Relaxed structures: Fe4RhPd4

One point defect at a time was put into Fe4RhPd4: Pd-on-Fe antisite; Pd vacancy; Rh-on-Pd antisite. The perfect cell has 27 atoms. Its lattice was held, and the atoms relaxed.

Fe4RhPd4 (I4/mmm), spin-polarized, relaxed in PBEsol:
{"group": "I4/mmm", "cell": {"a": 7.921, "c": 3.809}, "sites": [["Fe", "8i", 0, 0.3377, 0], ["Pd", "8h", 0.1687, 0.1687, 0.5], ["Rh", "2a", 0, 0, 0]]}

A neutral Pd-on-Fe antisite in Fe4RhPd4 (I4/mmm), 27-atom cell, spin-polarized, relaxed in r2SCAN:
{"group": "Imm2", "cell": {"a": 7.863, "b": 12.088, "c": 7.863}, "sites": [["Fe", "2a", 0, 0, 0.3145], ["Fe", "4c", 0.1658, 0.5, 0.5042], ["Fe", "4d", 0, 0.3312, 0.3378], ["Fe", "4d", 0, 0.3315, 0.668], ["Fe", "8e", 0.1687, 0.1631, 0.4991], ["Pd", "2a", 0, 0, 0.6469], ["Pd", "4c", 0.1642, 0.5, 0.1769], ["Pd", "4c", 0.1694, 0.5, 0.8325], ["Pd", "8e", 0.1711, 0.1663, 0.169], ["Pd", "8e", 0.1724, 0.1683, 0.8312], ["Rh", "2a", 0, 0, 0.9982], ["Rh", "4d", 0, 0.333, 0.0022]]}

A neutral Pd-on-Fe antisite in Fe4RhPd4 (I4/mmm), 27-atom cell, spin-polarized, relaxed in PBEsol:
{"group": "Imm2", "cell": {"a": 7.921, "b": 11.426, "c": 7.921}, "sites": [["Fe", "2a", 0, 0, 0.3218], ["Fe", "4c", 0.1595, 0.5, 0.5022], ["Fe", "4d", 0, 0.333, 0.3376], ["Fe", "4d", 0, 0.3331, 0.667], ["Fe", "8e", 0.1621, 0.1679, 0.4996], ["Pd", "2a", 0, 0, 0.6487], ["Pd", "4c", 0.1648, 0.5, 0.1712], ["Pd", "4c", 0.1691, 0.5, 0.8328], ["Pd", "8e", 0.1696, 0.1669, 0.1685], ["Pd", "8e", 0.1709, 0.1672, 0.8333], ["Rh", "2a", 0, 0, 0.0016], ["Rh", "4d", 0, 0.3329, 0.0002]]}

A neutral Pd vacancy in Fe4RhPd4 (I4/mmm), 27-atom cell, spin-polarized, relaxed in r2SCAN:
{"group": "Fmm2", "cell": {"a": 11.12, "b": 12.088, "c": 11.12}, "sites": [["Fe", "8d", 0.1649, 0, 0.833], ["Fe", "8d", 0.1736, 0, 0.1713], ["Fe", "16e", 0.1652, 0.168, 0.3341], ["Fe", "16e", 0.1662, 0.1656, 0.6668], ["Pd", "4a", 0, 0, 0.6656], ["Pd", "8c", 0, 0.1575, 0.1776], ["Pd", "8c", 0, 0.1657, 0.83], ["Pd", "8d", 0.1556, 0, 0.4794], ["Pd", "16e", 0.1728, 0.1629, 0.0022], ["Rh", "4a", 0, 0, 0.0038], ["Rh", "8c", 0, 0.1729, 0.5022]]}

A neutral Pd vacancy in Fe4RhPd4 (I4/mmm), 27-atom cell, spin-polarized, relaxed in PBEsol:
{"group": "Fmm2", "cell": {"a": 11.202, "b": 11.426, "c": 11.202}, "sites": [["Fe", "8d", 0.1729, 0, 0.8275], ["Fe", "8d", 0.1771, 0, 0.17], ["Fe", "16e", 0.1644, 0.1661, 0.3333], ["Fe", "16e", 0.1664, 0.1694, 0.6679], ["Pd", "4a", 0, 0, 0.6674], ["Pd", "8c", 0, 0.1536, 0.1766], ["Pd", "8c", 0, 0.1675, 0.8302], ["Pd", "8d", 0.1594, 0, 0.4911], ["Pd", "16e", 0.1705, 0.1639, 0.0006], ["Rh", "4a", 0, 0, 0.9987], ["Rh", "8c", 0, 0.1712, 0.5023]]}

A neutral Rh-on-Pd antisite in Fe4RhPd4 (I4/mmm), 27-atom cell, spin-polarized, relaxed in r2SCAN:
{"group": "Fmm2", "cell": {"a": 11.12, "b": 12.088, "c": 11.12}, "sites": [["Fe", "8d", 0.163, 0, 0.1684], ["Fe", "8d", 0.1685, 0, 0.8327], ["Fe", "16e", 0.1648, 0.1655, 0.3338], ["Fe", "16e", 0.1672, 0.1667, 0.6665], ["Pd", "4a", 0, 0, 0.6713], ["Pd", "8c", 0, 0.1671, 0.1689], ["Pd", "8c", 0, 0.1672, 0.8292], ["Pd", "8d", 0.1706, 0, 0.5019], ["Pd", "16e", 0.1701, 0.1669, 0.9994], ["Rh", "4a", 0, 0, 0.3308], ["Rh", "4a", 0, 0, 0.9982], ["Rh", "8c", 0, 0.1658, 0.4995]]}

A neutral Rh-on-Pd antisite in Fe4RhPd4 (I4/mmm), 27-atom cell, spin-polarized, relaxed in PBEsol:
{"group": "Fmm2", "cell": {"a": 11.202, "b": 11.426, "c": 11.202}, "sites": [["Fe", "8d", 0.1633, 0, 0.1672], ["Fe", "8d", 0.1663, 0, 0.8332], ["Fe", "16e", 0.1691, 0.1647, 0.3303], ["Fe", "16e", 0.171, 0.1641, 0.6705], ["Pd", "4a", 0, 0, 0.6685], ["Pd", "8c", 0, 0.1668, 0.8311], ["Pd", "8c", 0, 0.1677, 0.1687], ["Pd", "8d", 0.1696, 0, 0.4994], ["Pd", "16e", 0.1683, 0.1676, 0.0002], ["Rh", "4a", 0, 0, 0.0001], ["Rh", "4a", 0, 0, 0.3322], ["Rh", "8c", 0, 0.1653, 0.498]]}
